Trigonal Au2SnIn from first principles

Au2SnIn was modelled from Au2AgIn (P3m1; itself made from Ag by substitution) by replacing Ag by Sn.

How was it computed?
We optimised the atoms and lattice with plane-wave PBEsol, keeping the symmetry. For comparison we relaxed it with r2SCAN.

Computing times, on virtual CPUs of a shared Intel Xeon (Granite Rapids) server
Method | k-points | One run
PBEsol | 15×15×4 | 66 s on 1 CPU
r2SCAN | 15×15×4 | 74 s on 1 CPU
One run is the wall time to compute the 4-atom cell from scratch, at fixed geometry with those k-points, plus any analysis of its bands, orbitals and charges, which differs between methods.

The cell's proportions changed by 63% as it relaxed. PBEsol: This metal's shear constants change too much with the k-mesh or smearing to give. The plasma energy is the unscreened one, from the bands' slopes on the Fermi surface, which was sampled on a fine grid of its own, and not on the k-mesh. It is not the plasmon's energy, which is shifted by transitions between bands. Among metals that have been measured, Drude fits to optical data mostly come within 10% of such values for simple and noble metals. They are up to about 40% lower for transition metals and their compounds, and lower still for strongly correlated ones. The mean over directions is a root mean square. Spin-orbit coupling can matter with Au: in tests on metals with 5d elements, it lowered the plasma energy by 5% typically and 17% at most. The product ρλ of resistivity and mean free path follows from the Fermi surface alone, which was sampled on a fine grid of its own, and not on the k-mesh. It assumes one mean free path λ for all electrons, and gives neither ρ nor λ by itself. The smaller it is, the less resistivity a thin film's or wire's surfaces add. As a guide to real films it is rough: among metals that have been measured, fits to resistivity against thickness match it for some, and are larger for most, at times tenfold. The mean over directions is a harmonic one. Spin-orbit coupling can matter with Au: in tests on W and Pt, it raised ρλ by 10 to 25%.

Where are the atoms?
The crystal is trigonal (P3m1). Its primitive cell in POSCAR format:
Au2SnIn
1.0
3.874 0 0
-1.937 3.355 0
0 0 7.138
Sn In Au
1 1 2
Direct
0 0 0.9661
0.3333 0.6667 0.285
0 0 0.5096
0.6667 0.3333 0.7392

What does the calculation predict?
Method | Formation energy (eV/atom) | Volume per atom (Å³) | Drude plasma energy (mean over directions), in eV | Resistivity times mean free path, ρλ (mean over directions), in 10⁻¹⁶ Ω m²
PBEsol | −0.034 | 23.19 | 7.51 | 10.2
r2SCAN | −0.040 | 23.90 | n/a | n/a

It has no band gap in PBEsol. The machine-learned potential PET-OMAD-S has no result, as it relaxes the crystal to another structure.

What is known of its stability?
At 0 K, PBEsol finds an imaginary vibration in a supercell of 72 atoms, which may only come from too few k-points.